Sc3In2Al3N8 (P3m1)

The starting structure is that of AlN (P6_3mc), with 3/8 of the Al replaced by Sc and 1/4 of the Al replaced by In in one ordered arrangement.

Method
We optimised the atoms and lattice with plane-wave HSE06 in our DFT code, keeping the symmetry. For comparison we relaxed it with r2SCAN (our DFT code), r2SCAN+SOC (our DFT code) and the machine-learned potential PET-OMat-S+D3(BJ).

Computing times, on virtual CPUs of a shared AMD EPYC server
Method | k-points | One run
HSE06 (our DFT code) | 9×9×1 | 90 s on 2 CPUs
r2SCAN (our DFT code) | 9×9×1 | 35 s on 1 CPU
r2SCAN+SOC (our DFT code) | 9×9×1 | 50 s on 2 CPUs
HLE17 (VASP) | 9×9×1 | not given
r2SCANh+SOC (our DFT code) | 4×4×1 | 3 min on 4 CPUs
PET-OMat-S+D3(BJ) | n/a | under 1 s on 1 CPU
One run is the wall time to compute the 16-atom cell from scratch, at fixed geometry with those k-points, plus any analysis of its bands, orbitals and charges, which differs between methods. Semilocal runs correct the energies, forces and stresses of r2SCANh+SOC (our DFT code) for a coarse k-mesh, and a single run's time leaves them out.

Structure
The crystal is trigonal (P3m1). Its primitive cell in fractional coordinates:
a, b, c = 3.364, 3.364, 21.382 Å; α, β, γ = 90°, 90°, 120°
N 0.3333 0.6667 0.78
N 0.6667 0.3333 0.91
N 0.3333 0.6667 0.5293
N 0.6667 0.3333 0.6396
N 0.3333 0.6667 0.2707
N 0.6667 0.3333 0.4016
N 0.3333 0.6667 0.048
N 0.6667 0.3333 0.1589
Al 0.3333 0.6667 0.6165
Al 0.6667 0.3333 0.2465
Al 0.3333 0.6667 0.1359
Sc 0.3333 0.6667 0.8788
Sc 0.6667 0.3333 0.5
Sc 0.3333 0.6667 0.3699
In 0.6667 0.3333 0.7426
In 0.6667 0.3333 0.0118

Sc has 4 N at 2.04 to 2.12 Å; Al has 4 N at 1.86 to 2.01 Å; In has 4 N at 2.09 to 2.20 Å.

Stability
At 0 K, PBEsol in our DFT code finds no imaginary vibration at the zone centre.

Properties
Formation energy (eV/atom): HSE06 gives −1.124, r2SCAN gives −1.248, r2SCAN+SOC gives −1.248, PET-OMat-S+D3(BJ) gives −1.174
Bulk modulus (GPa): PET-OMat-S+D3(BJ) gives 155
Shear modulus (GPa): PET-OMat-S+D3(BJ) gives 60